Relaxed structures: TaNb7N5

One point defect at a time was put into TaNb7N5: N vacancy (next to 6 Nb); Nb vacancy (site 3 of 4); H interstitial. The perfect cell has 26 atoms. Its lattice was held, and the atoms relaxed.

TaNb7N5 (Amm2), relaxed in r2SCAN:
{"group": "Amm2", "cell": {"a": 6.135, "b": 6.109, "c": 8.785}, "sites": [["N", "2a", 0, 0, 0.4999], ["N", "8f", 0.2533, 0.2481, 0.75], ["Nb", "2a", 0, 0, 0.248], ["Nb", "2a", 0, 0, 0.7521], ["Nb", "2b", 0.5, 0, 0.2522], ["Nb", "8f", 0.25, 0.244, 0], ["Ta", "2b", 0.5, 0, 0.7482]]}

TaNb7N5 (Amm2), relaxed in PBEsol:
{"group": "Amm2", "cell": {"a": 6.098, "b": 6.073, "c": 8.721}, "sites": [["N", "2a", 0, 0, 0.4999], ["N", "8f", 0.2529, 0.2486, 0.7501], ["Nb", "2a", 0, 0, 0.2518], ["Nb", "2a", 0, 0, 0.7479], ["Nb", "2b", 0.5, 0, 0.2516], ["Nb", "8f", 0.2505, 0.246, 0], ["Ta", "2b", 0.5, 0, 0.7485]]}

A neutral N vacancy (next to 6 Nb) in TaNb7N5 (Amm2), 26-atom cell, relaxed in r2SCAN:
{"group": "Pmm2", "cell": {"a": 6.109, "b": 6.135, "c": 8.785}, "sites": [["N", "1c", 0.5, 0, 0.9997], ["N", "4i", 0.2475, 0.2523, 0.7495], ["N", "4i", 0.2513, 0.2522, 0.2505], ["Nb", "1a", 0, 0, 0.2485], ["Nb", "1a", 0, 0, 0.7518], ["Nb", "1b", 0, 0.5, 0.2515], ["Nb", "1c", 0.5, 0, 0.2453], ["Nb", "1c", 0.5, 0, 0.7538], ["Nb", "1d", 0.5, 0.5, 0.7529], ["Nb", "4i", 0.2468, 0.2535, 0], ["Nb", "4i", 0.2561, 0.2452, 0.5], ["Ta", "1b", 0, 0.5, 0.7485], ["Ta", "1d", 0.5, 0.5, 0.2476]]}

A neutral N vacancy (next to 6 Nb) in TaNb7N5 (Amm2), 26-atom cell, relaxed in PBEsol:
{"group": "Pmm2", "cell": {"a": 6.073, "b": 6.098, "c": 8.721}, "sites": [["N", "1c", 0.5, 0, 0.9998], ["N", "4i", 0.248, 0.2518, 0.7492], ["N", "4i", 0.2506, 0.2517, 0.2508], ["Nb", "1a", 0, 0, 0.249], ["Nb", "1a", 0, 0, 0.7513], ["Nb", "1b", 0, 0.5, 0.2512], ["Nb", "1c", 0.5, 0, 0.2444], ["Nb", "1c", 0.5, 0, 0.7551], ["Nb", "1d", 0.5, 0.5, 0.7519], ["Nb", "4i", 0.2476, 0.2524, 0], ["Nb", "4i", 0.2547, 0.2462, 0.5], ["Ta", "1b", 0, 0.5, 0.7487], ["Ta", "1d", 0.5, 0.5, 0.2483]]}

A neutral Nb vacancy (site 3 of 4) in TaNb7N5 (Amm2), 26-atom cell, relaxed in r2SCAN:
{"group": "Pmm2", "cell": {"a": 6.109, "b": 6.135, "c": 8.785}, "sites": [["N", "1a", 0, 0, 0.49], ["N", "1c", 0.5, 0, 0.9985], ["N", "4i", 0.2476, 0.2519, 0.7512], ["N", "4i", 0.2517, 0.2533, 0.2506], ["Nb", "1a", 0, 0, 0.2447], ["Nb", "1b", 0, 0.5, 0.2522], ["Nb", "1c", 0.5, 0, 0.2503], ["Nb", "1c", 0.5, 0, 0.747], ["Nb", "1d", 0.5, 0.5, 0.7551], ["Nb", "4i", 0.2493, 0.2585, 0.9952], ["Nb", "4i", 0.2506, 0.2444, 0.5071], ["Ta", "1b", 0, 0.5, 0.7464], ["Ta", "1d", 0.5, 0.5, 0.2509]]}

A neutral Nb vacancy (site 3 of 4) in TaNb7N5 (Amm2), 26-atom cell, relaxed in PBEsol:
{"group": "Pmm2", "cell": {"a": 6.073, "b": 6.098, "c": 8.721}, "sites": [["N", "1a", 0, 0, 0.4941], ["N", "1c", 0.5, 0, 0.9991], ["N", "4i", 0.2467, 0.2505, 0.7505], ["N", "4i", 0.251, 0.2531, 0.2504], ["Nb", "1a", 0, 0, 0.2491], ["Nb", "1b", 0, 0.5, 0.2517], ["Nb", "1c", 0.5, 0, 0.2474], ["Nb", "1c", 0.5, 0, 0.7508], ["Nb", "1d", 0.5, 0.5, 0.754], ["Nb", "4i", 0.2493, 0.2455, 0.506], ["Nb", "4i", 0.2505, 0.2571, 0.9953], ["Ta", "1b", 0, 0.5, 0.7466], ["Ta", "1d", 0.5, 0.5, 0.2503]]}

A neutral H interstitial in TaNb7N5 (Amm2), 26-atom cell, relaxed in r2SCAN:
27
Lattice="0 -6.1091 0 6.1352 0 0 0 0 8.7853" pbc="T T T"
Nb 1.529 -4.602 0.082
Nb 4.606 -4.602 0.082
N 0 -3.055 0.083
Nb 1.529 -1.507 0.082
Nb 4.606 -1.507 0.082
H 3.068 0 0.072
Nb 3.068 0 2.236
N 1.552 -4.569 2.284
N 4.584 -4.569 2.284
Nb 0 -3.055 2.302
Ta 3.068 -3.055 2.259
N 1.552 -1.541 2.284
N 4.584 -1.541 2.284
Nb 0 0 2.268
Nb 1.544 -4.543 4.475
Nb 4.591 -4.543 4.475
Nb 1.544 -1.566 4.475
Nb 4.591 -1.566 4.475
N 0 0 4.478
N 1.552 -4.592 6.665
N 4.583 -4.592 6.665
Nb 0 -3.055 6.651
Nb 3.068 -3.055 6.696
N 1.552 -1.517 6.665
N 4.583 -1.517 6.665
Nb 0 0 6.694
Ta 3.068 0 6.693

A neutral H interstitial in TaNb7N5 (Amm2), 26-atom cell, relaxed in PBEsol:
27
Lattice="0 -6.0734 0 6.0979 0 0 0 0 8.7209" pbc="T T T"
Nb 1.523 -4.567 0.082
Nb 4.575 -4.567 0.082
N 0 -3.037 0.081
Nb 1.523 -1.506 0.082
Nb 4.575 -1.506 0.082
H 3.049 0 0.075
Nb 3.049 0 2.23
N 1.541 -4.546 2.266
N 4.557 -4.546 2.266
Nb 0 -3.037 2.254
Ta 3.049 -3.037 2.254
N 1.541 -1.528 2.266
N 4.557 -1.528 2.266
Nb 0 0 2.284
Nb 1.536 -4.532 4.442
Nb 4.562 -4.532 4.442
Nb 1.536 -1.541 4.442
Nb 4.562 -1.541 4.442
N 0 0 4.443
N 1.541 -4.562 6.62
N 4.557 -4.562 6.62
Nb 0 -3.037 6.628
Nb 3.049 -3.037 6.633
N 1.541 -1.511 6.62
N 4.557 -1.511 6.62
Nb 0 0 6.604
Ta 3.049 0 6.641
